Relaxed structures: WMo3S3Te5

One point defect at a time was put into WMo3S3Te5: S vacancy (site 2 of 3); Mo vacancy (site 3 of 3); S-on-Te antisite (site 2 of 5). The perfect cell has 24 atoms. Its lattice was held, and the atoms relaxed.

WMo3S3Te5 (Pm), relaxed in r2SCAN+rVV10:
{"group": "Pm", "cell": {"a": 5.843, "b": 3.395, "c": 14.074, "beta": 92.08}, "sites": [["Mo", "1a", 0.2061, 0, 0.7562], ["Mo", "1a", 0.8038, 0, 0.2476], ["Mo", "1b", 0.3045, 0.5, 0.248], ["S", "1a", 0.128, 0, 0.1465], ["S", "1b", 0.3705, 0.5, 0.8607], ["S", "1b", 0.6456, 0.5, 0.3496], ["Te", "1a", 0.1494, 0, 0.383], ["Te", "1a", 0.8514, 0, 0.6281], ["Te", "1a", 0.8785, 0, 0.8893], ["Te", "1b", 0.3509, 0.5, 0.6205], ["Te", "1b", 0.6251, 0.5, 0.1118], ["W", "1b", 0.6862, 0.5, 0.7587]]}

WMo3S3Te5 (Pm), relaxed in rVV10:
{"group": "Pm", "cell": {"a": 5.926, "b": 3.449, "c": 14.081, "beta": 92.35}, "sites": [["Mo", "1a", 0.3015, 0, 0.2476], ["Mo", "1b", 0.2094, 0.5, 0.7566], ["Mo", "1b", 0.8007, 0.5, 0.2473], ["S", "1a", 0.3744, 0, 0.8623], ["S", "1a", 0.6437, 0, 0.3504], ["S", "1b", 0.1239, 0.5, 0.1452], ["Te", "1a", 0.3527, 0, 0.6185], ["Te", "1a", 0.6202, 0, 0.1089], ["Te", "1b", 0.148, 0.5, 0.3849], ["Te", "1b", 0.8526, 0.5, 0.6264], ["Te", "1b", 0.8838, 0.5, 0.8923], ["W", "1a", 0.6891, 0, 0.7594]]}

A neutral S vacancy (site 2 of 3) in WMo3S3Te5 (Pm), 24-atom cell, relaxed in r2SCAN+rVV10:
23
Lattice="-5.8418 -3.3949 0.1003 5.8418 -3.3949 -0.1003 -0.2681 -3.3949 14.0711" pbc="T T T"
Te -2.281 -5.092 1.585
Te -2.268 -1.697 1.588
S 0.658 -6.788 2.034
S 0.658 -3.397 2.034
Mo 1.664 -5.092 3.442
Mo -1.265 -6.789 3.483
Mo -4.182 -5.092 3.542
Mo -1.265 -3.396 3.483
S 3.63 -5.092 4.834
S -2.216 -5.092 4.935
Te 0.719 -6.79 5.358
Te 0.719 -3.395 5.358
Te 1.923 -5.092 8.671
Te -3.928 -5.092 8.838
Te -0.971 -6.823 8.914
Te -0.971 -3.361 8.914
Mo 1.117 -6.744 10.629
W 3.754 -5.092 10.62
Mo 1.117 -3.441 10.629
W -1.982 -5.092 10.732
S -3.842 -5.092 12.176
Te 4.939 -6.788 12.428
Te -0.902 -6.792 12.529

A neutral S vacancy (site 2 of 3) in WMo3S3Te5 (Pm), 24-atom cell, relaxed in rVV10:
23
Lattice="-5.9249 -3.4485 0.1143 5.9249 -3.4485 -0.1143 -0.3057 -3.4485 14.078" pbc="T T T"
Te -2.348 -5.173 1.552
Te -2.333 -1.724 1.556
S 0.637 -6.895 2.018
S 0.637 -3.45 2.018
Mo 1.66 -5.173 3.437
Mo -1.312 -6.895 3.486
Mo -1.312 -3.45 3.486
Mo -4.269 -5.173 3.551
S 3.657 -5.173 4.841
S -2.273 -5.173 4.956
Te 0.705 -6.897 5.389
Te 0.705 -3.448 5.389
Te 1.944 -5.173 8.626
Te -3.986 -5.173 8.823
Te -0.996 -6.93 8.904
Te -0.996 -3.416 8.904
Mo 1.14 -6.842 10.635
W 3.786 -5.173 10.629
Mo 1.14 -3.504 10.635
W -2.018 -5.173 10.755
S -3.902 -5.173 12.214
Te -0.907 -6.9 12.574
Te -0.907 -3.446 12.574

A neutral Mo vacancy (site 3 of 3) in WMo3S3Te5 (Pm), 24-atom cell, relaxed in r2SCAN+rVV10:
23
Lattice="-5.8418 -3.3949 0.1003 5.8418 -3.3949 -0.1003 -0.2681 -3.3949 14.0711" pbc="T T T"
Te 3.347 -4.852 1.357
Te -2.495 -5.332 1.458
S 0.616 -6.79 2.046
S 0.286 -3.395 2.407
Mo 1.562 -5.016 3.393
Mo 1.562 -1.774 3.393
Mo -1.337 -6.79 3.492
S 3.608 -5.066 4.694
S -2.233 -5.119 4.794
Te 0.696 -6.79 5.315
Te 1.239 -3.395 5.591
Te 1.989 -5.108 8.725
Te -3.853 -5.076 8.825
Te -0.936 -6.79 8.874
Te -0.931 -3.395 8.868
W 3.915 -5.092 10.631
Mo 1.106 -3.395 10.631
Mo 1.095 -6.79 10.653
W -1.927 -5.092 10.731
S 2.036 -5.087 12.083
S -3.806 -5.097 12.184
Te -0.835 -3.395 12.544
Te -0.848 -6.79 12.566

A neutral Mo vacancy (site 3 of 3) in WMo3S3Te5 (Pm), 24-atom cell, relaxed in rVV10:
23
Lattice="-5.9249 -3.4485 0.1143 5.9249 -3.4485 -0.1143 -0.3057 -3.4485 14.078" pbc="T T T"
Te 3.37 -4.948 1.324
Te -2.555 -5.398 1.438
S 0.583 -6.897 2.039
S 0.271 -3.449 2.358
Mo 1.551 -5.094 3.388
Mo 1.551 -1.803 3.388
Mo -1.398 -6.897 3.513
S 3.633 -5.162 4.692
S -2.292 -5.184 4.806
Te 0.682 -6.897 5.349
Te 1.123 -3.449 5.608
Te 2.018 -5.19 8.692
Te -3.907 -5.156 8.807
Te -0.949 -3.449 8.85
Te -0.952 -6.897 8.856
W 3.972 -5.172 10.636
Mo 1.126 -3.449 10.634
Mo 1.114 -6.897 10.66
W -1.953 -5.173 10.75
S 2.067 -5.167 12.102
S -3.858 -5.179 12.217
Te -0.851 -6.897 12.618
Te -0.835 -3.449 12.591

A neutral S-on-Te antisite (site 2 of 5) in WMo3S3Te5 (Pm), 24-atom cell, relaxed in r2SCAN+rVV10:
24
Lattice="-5.8418 -3.3949 0.1003 5.8418 -3.3949 -0.1003 -0.2681 -3.3949 14.0711" pbc="T T T"
Te -2.211 -5.1 1.694
Te -2.211 -1.69 1.694
S 0.716 -6.79 2.044
S 0.728 -3.395 2.129
Mo 1.699 -5.137 3.531
Mo -1.151 -6.79 3.574
Mo -4.143 -5.048 3.631
Mo -1.201 -3.395 3.573
S 3.691 -5.092 4.929
S -2.151 -5.093 5.029
S 0.783 -6.79 5.072
Te 0.787 -3.395 5.432
Te 1.868 -5.101 8.658
Te -1.041 -6.79 8.807
Te -3.974 -5.084 8.759
Te -1.05 -3.395 8.82
Mo 0.988 -6.79 10.594
W 3.793 -5.086 10.568
Mo 0.991 -3.395 10.583
W -2.049 -5.098 10.668
S 1.924 -5.089 12.041
S -3.918 -5.096 12.141
Te 4.878 -6.79 12.385
Te -0.964 -6.79 12.497

A neutral S-on-Te antisite (site 2 of 5) in WMo3S3Te5 (Pm), 24-atom cell, relaxed in rVV10:
24
Lattice="-5.9249 -3.4485 0.1143 5.9249 -3.4485 -0.1143 -0.3057 -3.4485 14.078" pbc="T T T"
Te -2.269 -5.182 1.661
Te -2.269 -1.715 1.661
S 0.702 -6.897 2.021
S 0.715 -3.449 2.11
Mo 1.702 -5.22 3.525
Mo -1.186 -6.897 3.576
Mo -4.223 -5.126 3.639
Mo -1.24 -3.449 3.573
S 3.727 -5.173 4.935
S -2.198 -5.173 5.049
S 0.778 -6.897 5.09
Te 0.782 -3.449 5.459
Te 1.878 -5.183 8.629
Te -4.047 -5.162 8.744
Te -1.073 -6.897 8.788
Te -1.085 -3.449 8.805
Mo 0.99 -6.897 10.604
W 3.833 -5.165 10.574
Mo 0.994 -3.449 10.59
W -2.092 -5.181 10.688
S 1.94 -5.169 12.066
S -3.985 -5.177 12.181
Te 4.941 -6.897 12.419
Te -0.983 -6.897 12.549
